Relaxed structures: Ga6PAs5

In Ga6PAs5, one As atom in 10 (site 3 of 5) was replaced by Sn, Te or Bi. All runs used one cell of 24 atoms, in which the atoms and the lattice relaxed.

Sn substituting for As (site 3 of 5) in Ga6PAs5 (Pm), 1 in 10, spin-polarized, relaxed in r2SCAN (VASP):
24
Lattice="0 7.9829 0 6.9265 -3.9915 -0.0025 0.0035 -3.9915 -9.8928" pbc="T T T"
Ga 6.901 -3.991 -9.761
Ga 6.924 0 -9.824
As 3.477 -2.008 -7.475
As 3.477 2.008 -7.475
P 6.907 -3.991 -7.421
P 6.927 0 -7.427
Ga 2.263 0 -6.727
Ga 5.818 -5.991 -6.645
Ga 5.818 -1.992 -6.645
Ga 2.266 3.991 -6.633
As 5.791 -1.999 -4.164
Sn 2.308 0 -4.174
As 5.791 1.999 -4.164
As 2.298 3.991 -4.134
Ga 4.626 -3.991 -3.308
Ga 4.718 0 -3.267
Ga 1.108 2.061 -3.189
Ga 1.108 5.922 -3.189
As 4.657 0 -0.843
As 1.127 2.023 -0.751
As 4.627 3.991 -0.839
As 1.127 5.96 -0.751
Ga 3.474 -1.98 -0.025
Ga 3.474 1.98 -0.025

Sn substituting for As (site 3 of 5) in Ga6PAs5 (Pm), 1 in 10, spin-polarized, relaxed in PBEsol (VASP):
24
Lattice="0 7.9658 0 6.9157 -3.9829 -0.0047 0.0067 -3.9829 -9.8773" pbc="T T T"
Ga 6.916 0 -9.804
Ga 6.891 -3.983 -9.74
As 3.474 -2.005 -7.465
As 3.474 2.005 -7.465
P 6.896 -3.983 -7.407
P 6.917 0 -7.415
Ga 2.259 0 -6.72
Ga 5.811 -5.979 -6.634
Ga 5.811 -1.987 -6.634
Ga 2.261 3.983 -6.622
As 5.786 -1.995 -4.162
Sn 2.305 0 -4.172
As 5.786 1.995 -4.162
As 2.295 3.983 -4.129
Ga 4.62 -3.983 -3.306
Ga 4.71 0 -3.271
Ga 1.11 2.053 -3.182
Ga 1.11 5.913 -3.182
As 4.653 0 -0.85
As 4.622 3.983 -0.841
As 1.124 2.019 -0.747
As 1.124 5.946 -0.747
Ga 3.469 -1.975 -0.029
Ga 3.469 1.975 -0.029

Te substituting for As (site 3 of 5) in Ga6PAs5 (Pm), 1 in 10, relaxed in r2SCAN (VASP):
24
Lattice="0 8.0668 0 6.9813 -4.0334 0.0006 -0.0009 -4.0334 -9.8743" pbc="T T T"
Ga 6.97 -4.033 -9.767
Ga 6.969 0 -9.805
P 6.956 -4.033 -7.396
As 3.506 -2.046 -7.427
P 6.978 0 -7.415
As 3.506 2.046 -7.427
Ga 2.285 0 -6.845
Ga 5.876 -6.068 -6.649
Ga 5.876 -1.999 -6.649
Ga 2.255 4.033 -6.632
As 5.819 -2.037 -4.165
As 5.819 2.037 -4.165
Te 2.316 0 -4.13
As 2.33 4.033 -4.138
Ga 4.656 4.033 -3.275
Ga 4.843 0 -3.24
Ga 1.066 2.171 -3.183
Ga 1.066 5.896 -3.183
As 4.675 0 -0.8
As 4.663 4.033 -0.813
As 1.148 2.026 -0.742
As 1.148 6.041 -0.742
Ga 3.499 -2.017 -0.012
Ga 3.499 2.017 -0.012

Te substituting for As (site 3 of 5) in Ga6PAs5 (Pm), 1 in 10, relaxed in PBEsol (VASP):
24
Lattice="0 8.0538 0 6.9696 -4.0269 0.0007 -0.001 -4.0269 -9.8535" pbc="T T T"
Ga 6.957 0 -9.781
Ga 6.959 -4.027 -9.746
P 6.941 -4.027 -7.379
As 3.501 -2.045 -7.41
P 6.966 0 -7.398
As 3.501 2.045 -7.41
Ga 2.279 0 -6.83
Ga 5.868 -6.058 -6.637
Ga 5.868 -1.995 -6.637
Ga 2.248 4.027 -6.617
As 5.81 -2.037 -4.16
As 5.81 2.037 -4.16
Te 2.313 0 -4.122
As 2.329 4.027 -4.131
Ga 4.649 4.027 -3.266
Ga 4.837 0 -3.235
Ga 1.066 2.166 -3.176
Ga 1.066 5.887 -3.176
As 4.667 0 -0.798
As 4.655 4.027 -0.809
As 1.145 2.022 -0.737
As 1.145 6.032 -0.737
Ga 3.493 -2.014 -0.013
Ga 3.493 2.014 -0.013

Bi substituting for As (site 3 of 5) in Ga6PAs5 (Pm), 1 in 10, relaxed in r2SCAN (VASP):
24
Lattice="0 8.0442 0 6.966 -4.0221 0.0013 -0.0019 -4.0221 -9.8377" pbc="T T T"
Ga -0.002 4.022 -9.777
Ga 6.939 -4.022 -9.717
P 6.937 -4.022 -7.369
As 3.498 -2.033 -7.421
As 3.498 2.033 -7.421
P 0 4.022 -7.38
Ga 2.276 0 -6.76
Ga 5.854 -6.045 -6.595
Ga 5.854 -2 -6.595
Ga 2.269 4.022 -6.58
As 5.816 -2.015 -4.125
Bi 2.311 0 -4.112
As 5.816 2.015 -4.125
As 2.309 4.022 -4.095
Ga 4.648 -4.022 -3.286
Ga 4.779 0 -3.263
Ga 1.09 2.12 -3.19
Ga 1.09 5.924 -3.19
As 4.681 0 -0.827
As 4.655 4.022 -0.82
As 1.136 2.037 -0.743
As 1.136 6.007 -0.743
Ga 3.493 -1.995 -0.033
Ga 3.493 1.995 -0.033

Bi substituting for As (site 3 of 5) in Ga6PAs5 (Pm), 1 in 10, relaxed in PBEsol (VASP):
24
Lattice="0 8.0335 0 6.9572 -4.0168 0.002 -0.0028 -4.0168 -9.8193" pbc="T T T"
Ga 6.952 0 -9.753
Ga 6.929 -4.017 -9.692
As 3.49 -2.033 -7.407
P 6.951 0 -7.363
As 3.49 2.033 -7.407
P 6.923 -4.017 -7.349
Ga 2.268 0 -6.753
Ga 5.845 -6.036 -6.583
Ga 5.845 -1.997 -6.583
Ga 2.258 4.017 -6.569
As 5.812 -2.017 -4.119
Bi 2.317 0 -4.106
As 5.812 2.017 -4.119
As 2.306 4.017 -4.088
Ga 4.641 -4.017 -3.279
Ga 4.785 0 -3.259
Ga 1.092 2.114 -3.184
Ga 1.092 5.92 -3.184
As 4.678 0 -0.826
As 4.648 4.017 -0.816
As 1.132 2.034 -0.738
As 1.132 6 -0.738
Ga 3.487 -1.991 -0.035
Ga 3.487 1.991 -0.035
